Relaxed structures: InGa2Al2As5

In InGa2Al2As5, every As atom was replaced by P or Sb. Each began in the structure of InGa2Al2As5, and the atoms and the lattice relaxed within its symmetry.

InGa2Al2As5 (R3m), relaxed in PBEsol (VASP):
{"group": "R3m", "cell": {"a": 4.067, "c": 49.927}, "sites": [["Al", "3a", 0, 0, 0.3977], ["Al", "3a", 0, 0, 0.9991], ["As", "3a", 0, 0, 0.0485], ["As", "3a", 0, 0, 0.2515], ["As", "3a", 0, 0, 0.4466], ["As", "3a", 0, 0, 0.6499], ["As", "3a", 0, 0, 0.8531], ["Ga", "3a", 0, 0, 0.2023], ["Ga", "3a", 0, 0, 0.6007], ["In", "3a", 0, 0, 0.8006]]}

InGa2Al2As5 (R3m), relaxed in PBE (CP2K):
{"group": "R3m", "cell": {"a": 4.133, "c": 50.7}, "sites": [["Al", "3a", 0, 0, 0.0005], ["Al", "3a", 0, 0, 0.6023], ["As", "3a", 0, 0, 0.1471], ["As", "3a", 0, 0, 0.3496], ["As", "3a", 0, 0, 0.5536], ["As", "3a", 0, 0, 0.7486], ["As", "3a", 0, 0, 0.9513], ["Ga", "3a", 0, 0, 0.3992], ["Ga", "3a", 0, 0, 0.798], ["In", "3a", 0, 0, 0.1997]]}

InGa2Al2P5 (R3m), relaxed in PBEsol (VASP):
{"group": "R3m", "cell": {"a": 3.913, "c": 48.074}, "sites": [["Al", "3a", 0, 0, 0.3976], ["Al", "3a", 0, 0, 0.999], ["Ga", "3a", 0, 0, 0.2025], ["Ga", "3a", 0, 0, 0.6007], ["In", "3a", 0, 0, 0.8007], ["P", "3a", 0, 0, 0.0483], ["P", "3a", 0, 0, 0.2515], ["P", "3a", 0, 0, 0.4465], ["P", "3a", 0, 0, 0.6498], ["P", "3a", 0, 0, 0.8534]]}

InGa2Al2P5 (R3m), relaxed in PBE (CP2K):
{"group": "R3m", "cell": {"a": 3.959, "c": 48.655}, "sites": [["Al", "3a", 0, 0, 0.3974], ["Al", "3a", 0, 0, 0.9993], ["Ga", "3a", 0, 0, 0.2025], ["Ga", "3a", 0, 0, 0.6009], ["In", "3a", 0, 0, 0.8004], ["P", "3a", 0, 0, 0.0484], ["P", "3a", 0, 0, 0.2516], ["P", "3a", 0, 0, 0.446], ["P", "3a", 0, 0, 0.6502], ["P", "3a", 0, 0, 0.8532]]}

InGa2Al2Sb5 (R3m), relaxed in PBEsol (VASP):
{"group": "R3m", "cell": {"a": 4.395, "c": 53.888}, "sites": [["Al", "3a", 0, 0, 0.001], ["Al", "3a", 0, 0, 0.6019], ["Ga", "3a", 0, 0, 0.3997], ["Ga", "3a", 0, 0, 0.798], ["In", "3a", 0, 0, 0.1992], ["Sb", "3a", 0, 0, 0.1471], ["Sb", "3a", 0, 0, 0.3504], ["Sb", "3a", 0, 0, 0.5526], ["Sb", "3a", 0, 0, 0.7488], ["Sb", "3a", 0, 0, 0.9513]]}

InGa2Al2P5 (R3m), held on the lattice of InGa2Al2As5, relaxed in PBEsol (VASP):
{"group": "R3m", "cell": {"a": 4.067, "c": 49.927}, "sites": [["Al", "3a", 0, 0, 0.0008], ["Al", "3a", 0, 0, 0.6022], ["Ga", "3a", 0, 0, 0.3992], ["Ga", "3a", 0, 0, 0.7976], ["In", "3a", 0, 0, 0.1999], ["P", "3a", 0, 0, 0.1469], ["P", "3a", 0, 0, 0.35], ["P", "3a", 0, 0, 0.5534], ["P", "3a", 0, 0, 0.7485], ["P", "3a", 0, 0, 0.9515]]}

InGa2Al2P5 (R3m), held on the lattice of InGa2Al2As5, relaxed in PBE (CP2K):
{"group": "R3m", "cell": {"a": 4.133, "c": 50.693}, "sites": [["Al", "3a", 0, 0, 0.3978], ["Al", "3a", 0, 0, 0.9995], ["Ga", "3a", 0, 0, 0.2024], ["Ga", "3a", 0, 0, 0.6009], ["In", "3a", 0, 0, 0.7998], ["P", "3a", 0, 0, 0.0486], ["P", "3a", 0, 0, 0.2515], ["P", "3a", 0, 0, 0.4463], ["P", "3a", 0, 0, 0.6504], ["P", "3a", 0, 0, 0.853]]}
